Relaxed structures: Al8As7Sb

A uniaxial stress strained Al8As7Sb along [010]. Positive strain is tensile. Indices refer to the conventional cell of the ordered crystal (Pm). On the hexagonal axes of the simpler crystal in which As and Sb aren't told apart, [010] is of the type <11-20>. The atoms and the rest of the lattice relaxed, so that the only stress is the imposed one.

Al8As7Sb (Pm), -2.4% uniaxial strain along [010], relaxed in r2SCAN (VASP):
{"group": "Pm", "cell": {"a": 9.726, "b": 3.951, "c": 9.726, "beta": 93.14}, "sites": [["Al", "1a", 0.0642, 0, 0.4168], ["Al", "1a", 0.1662, 0, 0.8301], ["Al", "1a", 0.5879, 0, 0.9183], ["Al", "1a", 0.6623, 0, 0.3328], ["Al", "1b", 0.3364, 0.5, 0.1515], ["Al", "1b", 0.4269, 0.5, 0.5945], ["Al", "1b", 0.8326, 0.5, 0.6678], ["Al", "1b", 0.9155, 0.5, 0.0815], ["As", "1a", 0.399, 0, 0.7386], ["As", "1a", 0.484, 0, 0.1412], ["As", "1a", 0.887, 0, 0.2271], ["As", "1a", 0.9776, 0, 0.6481], ["As", "1b", 0.1426, 0.5, 0.9766], ["As", "1b", 0.6478, 0.5, 0.4821], ["As", "1b", 0.7331, 0.5, 0.8943], ["Sb", "1b", 0.2328, 0.5, 0.3948]]}

Al8As7Sb (Pm), -2.4% uniaxial strain along [010], relaxed in PBEsol (VASP):
{"group": "Pm", "cell": {"a": 9.728, "b": 3.955, "c": 9.729, "beta": 93.18}, "sites": [["Al", "1a", 0.0644, 0, 0.4164], ["Al", "1a", 0.1663, 0, 0.83], ["Al", "1a", 0.5883, 0, 0.9185], ["Al", "1a", 0.6618, 0, 0.3331], ["Al", "1b", 0.3362, 0.5, 0.1513], ["Al", "1b", 0.427, 0.5, 0.5948], ["Al", "1b", 0.8329, 0.5, 0.6676], ["Al", "1b", 0.9155, 0.5, 0.0817], ["As", "1a", 0.399, 0, 0.739], ["As", "1a", 0.4838, 0, 0.1413], ["As", "1a", 0.8864, 0, 0.227], ["As", "1a", 0.978, 0, 0.6478], ["As", "1b", 0.1422, 0.5, 0.9765], ["As", "1b", 0.6478, 0.5, 0.4822], ["As", "1b", 0.7333, 0.5, 0.8941], ["Sb", "1b", 0.2332, 0.5, 0.3946]]}

Al8As7Sb (Pm), -1.2% uniaxial strain along [010], relaxed in r2SCAN (VASP):
{"group": "Pm", "cell": {"a": 9.699, "b": 3.999, "c": 9.699, "beta": 93.02}, "sites": [["Al", "1a", 0.3329, 0, 0.6626], ["Al", "1a", 0.4171, 0, 0.0644], ["Al", "1a", 0.8301, 0, 0.1665], ["Al", "1a", 0.9186, 0, 0.588], ["Al", "1b", 0.0816, 0.5, 0.9158], ["Al", "1b", 0.1518, 0.5, 0.3366], ["Al", "1b", 0.5947, 0.5, 0.4274], ["Al", "1b", 0.6681, 0.5, 0.8326], ["As", "1a", 0.1419, 0, 0.4828], ["As", "1a", 0.226, 0, 0.8878], ["As", "1a", 0.6489, 0, 0.9763], ["As", "1a", 0.7374, 0, 0.3998], ["As", "1b", 0.4809, 0.5, 0.6486], ["As", "1b", 0.8951, 0.5, 0.7318], ["As", "1b", 0.9754, 0.5, 0.1434], ["Sb", "1b", 0.3956, 0.5, 0.2316]]}

Al8As7Sb (Pm), -1.2% uniaxial strain along [010], relaxed in PBEsol (VASP):
{"group": "Pm", "cell": {"a": 9.699, "b": 4.003, "c": 9.699, "beta": 93.06}, "sites": [["Al", "1a", 0.0645, 0, 0.4168], ["Al", "1a", 0.1666, 0, 0.83], ["Al", "1a", 0.5883, 0, 0.919], ["Al", "1a", 0.6623, 0, 0.3331], ["Al", "1b", 0.3363, 0.5, 0.1517], ["Al", "1b", 0.4275, 0.5, 0.5948], ["Al", "1b", 0.8329, 0.5, 0.668], ["Al", "1b", 0.9159, 0.5, 0.0817], ["As", "1a", 0.3999, 0, 0.7377], ["As", "1a", 0.4824, 0, 0.1421], ["As", "1a", 0.8874, 0, 0.2258], ["As", "1a", 0.9765, 0, 0.6488], ["As", "1b", 0.1431, 0.5, 0.9752], ["As", "1b", 0.6487, 0.5, 0.4809], ["As", "1b", 0.7319, 0.5, 0.895], ["Sb", "1b", 0.2318, 0.5, 0.3956]]}

Al8As7Sb (Pm), +1.2% uniaxial strain along [010], relaxed in r2SCAN (VASP):
{"group": "Pm", "cell": {"a": 9.642, "b": 4.097, "c": 9.644, "beta": 92.77}, "sites": [["Al", "1a", 0.3328, 0, 0.6635], ["Al", "1a", 0.4179, 0, 0.0647], ["Al", "1a", 0.83, 0, 0.1671], ["Al", "1a", 0.9193, 0, 0.5881], ["Al", "1b", 0.0816, 0.5, 0.9165], ["Al", "1b", 0.1524, 0.5, 0.3368], ["Al", "1b", 0.5949, 0.5, 0.4283], ["Al", "1b", 0.6688, 0.5, 0.8326], ["As", "1a", 0.1435, 0, 0.4802], ["As", "1a", 0.2237, 0, 0.8896], ["As", "1a", 0.6506, 0, 0.9736], ["As", "1a", 0.7349, 0, 0.4015], ["As", "1b", 0.4784, 0.5, 0.6503], ["As", "1b", 0.8968, 0.5, 0.7293], ["As", "1b", 0.9728, 0.5, 0.145], ["Sb", "1b", 0.3975, 0.5, 0.229]]}

Al8As7Sb (Pm), +1.2% uniaxial strain along [010], relaxed in PBEsol (VASP):
{"group": "Pm", "cell": {"a": 9.638, "b": 4.1, "c": 9.64, "beta": 92.81}, "sites": [["Al", "1a", 0.3329, 0, 0.6633], ["Al", "1a", 0.4178, 0, 0.0646], ["Al", "1a", 0.8297, 0, 0.1674], ["Al", "1a", 0.9199, 0, 0.5883], ["Al", "1b", 0.0816, 0.5, 0.9168], ["Al", "1b", 0.1525, 0.5, 0.3363], ["Al", "1b", 0.5949, 0.5, 0.4287], ["Al", "1b", 0.669, 0.5, 0.8328], ["As", "1a", 0.144, 0, 0.4796], ["As", "1a", 0.2232, 0, 0.8894], ["As", "1a", 0.6507, 0, 0.9734], ["As", "1a", 0.7349, 0, 0.4018], ["As", "1b", 0.478, 0.5, 0.6506], ["As", "1b", 0.8969, 0.5, 0.7291], ["As", "1b", 0.9723, 0.5, 0.1449], ["Sb", "1b", 0.3977, 0.5, 0.2289]]}

Al8As7Sb (Pm), +2.4% uniaxial strain along [010], relaxed in r2SCAN (VASP):
{"group": "Pm", "cell": {"a": 9.614, "b": 4.145, "c": 9.615, "beta": 92.65}, "sites": [["Al", "1a", 0.3327, 0, 0.6639], ["Al", "1a", 0.4183, 0, 0.0648], ["Al", "1a", 0.8299, 0, 0.1674], ["Al", "1a", 0.9197, 0, 0.5881], ["Al", "1b", 0.0816, 0.5, 0.9169], ["Al", "1b", 0.1528, 0.5, 0.3368], ["Al", "1b", 0.5949, 0.5, 0.4289], ["Al", "1b", 0.6693, 0.5, 0.8326], ["As", "1a", 0.1444, 0, 0.4789], ["As", "1a", 0.2225, 0, 0.8906], ["As", "1a", 0.6515, 0, 0.9722], ["As", "1a", 0.7336, 0, 0.4024], ["As", "1b", 0.4771, 0.5, 0.6512], ["As", "1b", 0.8977, 0.5, 0.728], ["As", "1b", 0.9715, 0.5, 0.1459], ["Sb", "1b", 0.3985, 0.5, 0.2276]]}

Al8As7Sb (Pm), +2.4% uniaxial strain along [010], relaxed in PBEsol (VASP):
{"group": "Pm", "cell": {"a": 9.607, "b": 4.149, "c": 9.609, "beta": 92.67}, "sites": [["Al", "1a", 0.3327, 0, 0.6639], ["Al", "1a", 0.4183, 0, 0.0646], ["Al", "1a", 0.8295, 0, 0.1678], ["Al", "1a", 0.9205, 0, 0.5882], ["Al", "1b", 0.0815, 0.5, 0.9174], ["Al", "1b", 0.153, 0.5, 0.3363], ["Al", "1b", 0.5949, 0.5, 0.4294], ["Al", "1b", 0.6695, 0.5, 0.8326], ["As", "1a", 0.145, 0, 0.4781], ["As", "1a", 0.2218, 0, 0.8905], ["As", "1a", 0.6518, 0, 0.9718], ["As", "1a", 0.7334, 0, 0.4028], ["As", "1b", 0.4765, 0.5, 0.6517], ["As", "1b", 0.8979, 0.5, 0.7276], ["As", "1b", 0.9708, 0.5, 0.1459], ["Sb", "1b", 0.3988, 0.5, 0.2274]]}

Al8As7Sb (Pm), +2.4% uniaxial strain along [010], other dimensions held, relaxed in r2SCAN (VASP):
{"group": "Pm", "cell": {"a": 9.67, "b": 4.145, "c": 9.672, "beta": 92.91}, "sites": [["Al", "1a", 0.3328, 0, 0.6639], ["Al", "1a", 0.4183, 0, 0.0651], ["Al", "1a", 0.8301, 0, 0.1673], ["Al", "1a", 0.9195, 0, 0.5881], ["Al", "1b", 0.0817, 0.5, 0.9168], ["Al", "1b", 0.1529, 0.5, 0.3369], ["Al", "1b", 0.5949, 0.5, 0.4286], ["Al", "1b", 0.6692, 0.5, 0.8327], ["As", "1a", 0.1437, 0, 0.4796], ["As", "1a", 0.2232, 0, 0.8901], ["As", "1a", 0.6508, 0, 0.9728], ["As", "1a", 0.7341, 0, 0.4017], ["As", "1b", 0.4777, 0.5, 0.6504], ["As", "1b", 0.8971, 0.5, 0.7286], ["As", "1b", 0.9722, 0.5, 0.1453], ["Sb", "1b", 0.3977, 0.5, 0.2281]]}

Al8As7Sb (Pm), +2.4% uniaxial strain along [010], other dimensions held, relaxed in PBEsol (VASP):
{"group": "Pm", "cell": {"a": 9.669, "b": 4.149, "c": 9.67, "beta": 92.97}, "sites": [["Al", "1a", 0.065, 0, 0.4183], ["Al", "1a", 0.1676, 0, 0.8299], ["Al", "1a", 0.5883, 0, 0.9202], ["Al", "1a", 0.6639, 0, 0.3329], ["Al", "1b", 0.3366, 0.5, 0.153], ["Al", "1b", 0.429, 0.5, 0.5949], ["Al", "1b", 0.8328, 0.5, 0.6693], ["Al", "1b", 0.9171, 0.5, 0.0818], ["As", "1a", 0.402, 0, 0.734], ["As", "1a", 0.479, 0, 0.1441], ["As", "1a", 0.8899, 0, 0.2226], ["As", "1a", 0.9726, 0, 0.6509], ["As", "1b", 0.1452, 0.5, 0.9716], ["As", "1b", 0.6508, 0.5, 0.4774], ["As", "1b", 0.7283, 0.5, 0.8971], ["Sb", "1b", 0.228, 0.5, 0.3979]]}
